Crystal record: W2Rh2C (R-3m)

The starting structure is that of Mo2Rh2C (R-3m), with Mo replaced by W.

How was it computed?
Structure relaxed by PBEsol in the program VASP. Relaxed separately: the machine-learned potential PET-OMAD-S.

Computing times, on virtual CPUs of a shared server
Method | k-points | One run
PBEsol (VASP) | 15×15×15 | 3.3 min on 2 CPUs
PET-OMAD-S | n/a | under 1 s on 1 CPU
One run is the wall time to compute the 5-atom cell from scratch, at fixed geometry with those k-points, plus any analysis of its bands, orbitals and charges, which differs between methods.

The density of states is a broadened average over interpolated bands, and can be 20% or more from the value at the Fermi level itself. The formation energy's elemental references include diamond-cubic C.

Where are the atoms?
The crystal is trigonal, R-3m (No. 166, hexagonal axes), with a = 2.843 Å, c = 27.524 Å. Its sites are C 3b (0, 0, 1/2); Rh 6c (0, 0, 0.3747); W 6c (0, 0, 0.1176).

What does the calculation predict?
Formation energy (eV/atom): PBEsol gives −0.066, PET-OMAD-S gives −0.090
Volume per atom (Å³): PBEsol gives 12.84, PET-OMAD-S gives 12.82
Bulk modulus (GPa): PET-OMAD-S gives 286
Density of states at E_F (states/eV per atom): PBEsol gives 0.78

It has no band gap in PBEsol, and the states at the Fermi level are mainly Rh d and W d.

What is known of its stability?
At 0 K, PET-OMAD-S finds no imaginary vibration in a supercell of 80 atoms.